Tetragonal WPt6Sn from first principles

This crystal was modelled from TaPt6Sn (P4/mmm) by replacing Ta by W.

Our DFT code relaxed the cell in r2SCAN, with our DFT code's soft PAW datasets, plane waves to 500 eV, Gaussian smearing of 0.1 eV. A copy was also relaxed with the hybrid HSE06 (our DFT code), PBEsol (our DFT code) and the machine-learned potential MACE-MPA-0.

Computing times, on virtual CPUs of a shared AMD EPYC server
Method | k-points | One run
r2SCAN (our DFT code) | 10×10×5 | 60 s on 1 CPU
r2SCAN (VASP) | 10×10×5 | not given
PBEsol (our DFT code) | 10×10×5 | 30 s on 1 CPU
SCAN+rVV10 (VASP) | 10×10×5 | not given
rSCAN (VASP) | 10×10×5 | not given
HSE06 (our DFT code) | 8×8×4 | 54 s on 6 CPUs
MACE-MPA-0 | n/a | under 1 s on 1 CPU
One run is the wall time to compute the 8-atom cell from scratch, at fixed geometry with those k-points, plus any analysis of its bands, orbitals and charges, which differs between methods.

HSE06 tends to make a metal's bands too wide and its moments too large, so a GGA is often nearer to measurement. The density of states is a broadened average over interpolated bands, and can be 20% or more from the value at the Fermi level itself.

Tetragonal, P4/mmm (No. 123), with a = 3.961 Å, c = 8.091 Å
Sn 1b (0, 0, 1/2)
W 1a (0, 0, 0)
Pt 1c (1/2, 1/2, 0), 1d (1/2, 1/2, 1/2), 4i (0, 1/2, 0.235)

At 0 K, PBEsol finds no imaginary vibration at the zone centre.

Property | r2SCAN | HSE06 | PBEsol | MACE-MPA-0
Formation energy (eV/atom) | −0.247 | −0.337 | −0.271 | −0.268
Volume per atom (Å³) | 15.87 | 15.72 | 15.64 | 16.32
Bulk modulus (GPa) | n/a | n/a | 252 | 213
Density of states at E_F (states/eV per atom) | 0.79 | 0.61 | 0.82 | n/a
Shear modulus (GPa) | n/a | n/a | 71 | 52
Debye temperature from elasticity (K) | n/a | n/a | 256 | 222
Highest phonon at Γ (cm⁻¹) | n/a | 181 | 181 | 163

It has no band gap in r2SCAN, and the states at the Fermi level are mainly Pt d and W d. It has none in HSE06 either.